Cs2AgBiI6 (P4/mmm)

The starting structure is that of CsSnI3 (Pm-3m), with Sn replaced by equal parts of Ag and Bi in one ordered arrangement.

Structure relaxed by r2SCAN in the program VASP. Relaxed separately: PBEsol (VASP) and the machine-learned potential PET-OMAD-S.

Computing times, on virtual CPUs of a shared server
Method | k-points | One run
r2SCAN (VASP) | 6×6×3 | not given
r2SCAN (GPAW) | 6×6×3 | 11 min on 8 CPUs
PBEsol (VASP) | 6×6×3 | not given
PET-OMAD-S | n/a | under 1 s on 1 CPU
One run is the wall time to compute the 10-atom cell from scratch, at fixed geometry with those k-points, plus any analysis of its bands, orbitals and charges, which differs between methods.

A machine-learned potential finds that this structure, once disturbed, distorts and gains at least 30 meV per atom. The density of states is a broadened average over interpolated bands, and can be 20% or more from the value at the Fermi level itself. The formation energy's elemental references include the I2 molecule.

data_Cs2AgBiI6
_symmetry_space_group_name_H-M 'P4/mmm'
_symmetry_Int_Tables_number 123
_cell_length_a 6.076
_cell_length_b 6.076
_cell_length_c 12.401
_cell_angle_alpha 90
_cell_angle_beta 90
_cell_angle_gamma 90
loop_
_atom_site_label
_atom_site_fract_x
_atom_site_fract_y
_atom_site_fract_z
Ag1 0 0 0
I1 0 0 0.2529
I2 0 0.5 0
I3 0 0.5 0.5
Cs1 0.5 0.5 0.2093
Bi1 0 0 0.5

Method | Formation energy (eV/atom) | Volume per atom (Å³) | Bulk modulus (GPa) | Density of states at E_F (states/eV per atom)
r2SCAN | −1.097 | 45.78 | n/a | 0.14
PBEsol | −0.993 | 43.40 | n/a | 0.15
PET-OMAD-S | −0.951 | 43.76 | 19 | n/a

It has no band gap in r2SCAN, and the states at the Fermi level are mainly Bi p and I p.

At 0 K, PET-OMAD-S finds a vibration that is very soft or unstable.